PtNi3SnSi (P3m1)

This crystal was modelled from PtNi3GeSi (P3m1; itself made from Ni2Ge by substitution) by replacing Ge by Sn.

We optimised the atoms and lattice with plane-wave PBEsol in VASP, keeping the symmetry. For comparison we relaxed it with the machine-learned potential SevenNet-l3i5.

Computing times, on virtual CPUs of a shared server
Method | k-points | One run
PBEsol (VASP) | 9×9×3 | 2.5 min on 4 CPUs
SevenNet-l3i5 | n/a | under 1 s on 1 CPU
One run is the wall time to compute the 12-atom cell from scratch, at fixed geometry with those k-points, plus any analysis of its bands, orbitals and charges, which differs between methods.

A machine-learned potential finds that this structure, once disturbed, distorts and gains at least 47 meV per atom. The density of states is a broadened average over interpolated bands, and can be 20% or more from the value at the Fermi level itself. The properties listed below are for a state with no moment on Ni.

The crystal is trigonal (P3m1). Its primitive cell in extended XYZ format, in Å:
12
Lattice="4.0862 0 0 -2.0431 3.5388 0 0 0 11.1185" pbc="T T T"
Si 0 0 9.546
Si 2.043 1.18 6.927
Ni 2.043 1.18 4.598
Ni 0 2.359 10.694
Ni 0 2.359 3.15
Ni 0 0 7.049
Ni 0 2.359 5.754
Ni 0 2.359 8.135
Sn 0 0 4.327
Sn 2.043 1.18 1.893
Pt 0 0 0.804
Pt 2.043 1.18 9.392

Method | Formation energy (eV/atom) | Volume per atom (Å³) | Density of states within 0.4 eV of E_F (states/eV per atom)
PBEsol | −0.352 | 13.40 | 0.53
SevenNet-l3i5 | −0.340 | 13.71 | n/a

It has no band gap in PBEsol, and the states at the Fermi level are mainly Ni d.

At 0 K, SevenNet-l3i5 finds it unstable against strain.